Computed properties of Sr3HfSnO7 (I4mm)

This crystal was built from Sr3HfTiO7 (I4mm; itself made from Sr3Ti2O7 by substitution) by replacing Ti by Sn.

The geometry is from PBEsol (VASP, 520 eV cutoff) under symmetry constraints. Single-point runs followed with r2SCAN (VASP). Values from the machine-learned potential CHGNet 0.3.0 follow a separate relaxation.

Computing times, on virtual CPUs of a shared server
Method | k-points | One run
PBEsol (VASP) | 8×8×8 | 2.4 min on 6 CPUs
r2SCAN (VASP) | 8×8×8 | 5.3 min on 6 CPUs
CHGNet 0.3.0 | n/a | under 1 s on 1 CPU
One run is the wall time to compute the 12-atom cell from scratch, at fixed geometry with those k-points, plus any analysis of its bands, orbitals and charges, which differs between methods.

A machine-learned potential finds that this structure, once disturbed, distorts and gains at least 19 meV per atom.

The crystal is tetragonal (I4mm). Its primitive cell in fractional coordinates:
a, b, c = 4.083, 4.083, 10.718 Å; α, β, γ = 100.98°, 79.02°, 90°
O 0.4021 0.0979 0.1958
O 0.8014 0.1986 0.3973
O 0.0008 0.9992 0.9984
O 0.097 0.403 0.806
O 0.597 0.903 0.806
O 0.9021 0.5979 0.1958
O 0.1987 0.8013 0.6027
Sn 0.0996 0.9004 0.8008
Sr 0.3139 0.6861 0.3723
Sr 0.5016 0.4984 0.9967
Sr 0.6852 0.3148 0.6295
Hf 0.9007 0.0993 0.1987

Hf has 6 O at 2.04 to 2.07 Å; Sn has 6 O at 2.04 Å.

Property | PBEsol | CHGNet 0.3.0 | r2SCAN
Band gap (eV) | 3.05 | n/a | 3.77
Formation energy (eV/atom) | −2.902 | n/a | n/a
Volume per atom (Å³) | 14.34 | 14.86 | n/a
Harmonic-mean electron mass (m_e) | 0.435 | n/a | 0.463
Harmonic-mean hole mass (m_e) | 1.33 | n/a | 1.37

In PBEsol the gap is indirect; the valence edge is mainly O p.

At 0 K, CHGNet 0.3.0 finds it unstable, with imaginary vibration at the zone centre (down to 100i cm⁻¹).